Relaxed structures: Pt4GeSi3

In Pt4GeSi3, every Pt atom was replaced by Ni, Pd or Ir. Each began in the structure of Pt4GeSi3, and the atoms and the lattice relaxed within its symmetry.

Pd4GeSi3 (Pm), relaxed in PBE (VASP):
{"group": "Pm", "cell": {"a": 5.729, "b": 3.454, "c": 6.239, "beta": 90.03}, "sites": [["Ge", "1b", 0.3209, 0.5, 0.9265], ["Pd", "1a", 0.5101, 0, 0.6827], ["Pd", "1a", 0.9945, 0, 0.8051], ["Pd", "1b", 0.4991, 0.5, 0.3115], ["Pd", "1b", 0.9922, 0.5, 0.1982], ["Si", "1a", 0.181, 0, 0.4298], ["Si", "1a", 0.6817, 0, 0.0748], ["Si", "1b", 0.8206, 0.5, 0.5714]]}

Ir4GeSi3 (Pm), relaxed in PBE (VASP):
{"group": "Pm", "cell": {"a": 5.588, "b": 3.361, "c": 6.314, "beta": 90.09}, "sites": [["Ge", "1b", 0.3151, 0.5, 0.0674], ["Ir", "1a", 0.5061, 0, 0.3042], ["Ir", "1a", 0.9971, 0, 0.2091], ["Ir", "1b", 0.4998, 0.5, 0.7025], ["Ir", "1b", 0.9952, 0.5, 0.787], ["Si", "1a", 0.183, 0, 0.5659], ["Si", "1a", 0.6868, 0, 0.9314], ["Si", "1b", 0.8169, 0.5, 0.4326]]}

Ni4GeSi3 (Pm), held on the lattice of Pt4GeSi3, relaxed in PBE (VASP):
{"group": "Pm", "cell": {"a": 5.709, "b": 3.648, "c": 6.052, "beta": 90.16}, "sites": [["Ge", "1b", 0.3064, 0.5, 0.9153], ["Ni", "1a", 0.5069, 0, 0.6854], ["Ni", "1a", 0.9794, 0, 0.7933], ["Ni", "1b", 0.5118, 0.5, 0.3042], ["Ni", "1b", 0.9991, 0.5, 0.2124], ["Si", "1a", 0.1927, 0, 0.4221], ["Si", "1a", 0.6963, 0, 0.0872], ["Si", "1b", 0.8074, 0.5, 0.5802]]}
